Relaxed structures: NiFe

The outermost plane of Fe on both faces of a (110) film of NiFe was replaced by Mn, Cu or Ru. The film has 10 atoms in its cell. They relaxed, at the in-plane lattice that an earlier step gave it.

A (110) film of NiFe, about 9 Å thick ({100} on the underlying cubic axes), with Mn for the outermost Fe, spin-polarized, relaxed in PBEsol (VASP):
10
Lattice="3.5338 0 0 0 3.4881 0 0 0 19.9602" pbc="T T F"
Mn 1.767 0 6.307
Ni 0 1.744 6.567
Ni 0 0 8.235
Fe 1.767 1.744 8.249
Fe 1.767 0 9.98
Ni 0 1.744 9.98
Ni 0 0 11.725
Fe 1.767 1.744 11.711
Ni 0 1.744 13.393
Mn 1.767 0 13.653

A (110) film of NiFe, about 9 Å thick ({100} on the underlying cubic axes), with Cu for the outermost Fe, spin-polarized, relaxed in PBEsol (VASP):
10
Lattice="3.5338 0 0 0 3.4881 0 0 0 19.9602" pbc="T T F"
Cu 1.767 0 6.468
Ni 0 1.744 6.584
Ni 0 0 8.237
Fe 1.767 1.744 8.227
Fe 1.767 0 9.98
Ni 0 1.744 9.98
Ni 0 0 11.723
Fe 1.767 1.744 11.733
Ni 0 1.744 13.376
Cu 1.767 0 13.493

A (110) film of NiFe, about 9 Å thick ({100} on the underlying cubic axes), with Ru for the outermost Fe, spin-polarized, relaxed in PBEsol (VASP):
10
Lattice="3.5338 0 0 0 3.4881 0 0 0 19.9602" pbc="T T F"
Ru 1.767 0 6.403
Ni 0 1.744 6.543
Ni 0 0 8.24
Fe 1.767 1.744 8.206
Fe 1.767 0 9.98
Ni 0 1.744 9.98
Ni 0 0 11.72
Fe 1.767 1.744 11.754
Ni 0 1.744 13.417
Ru 1.767 0 13.558
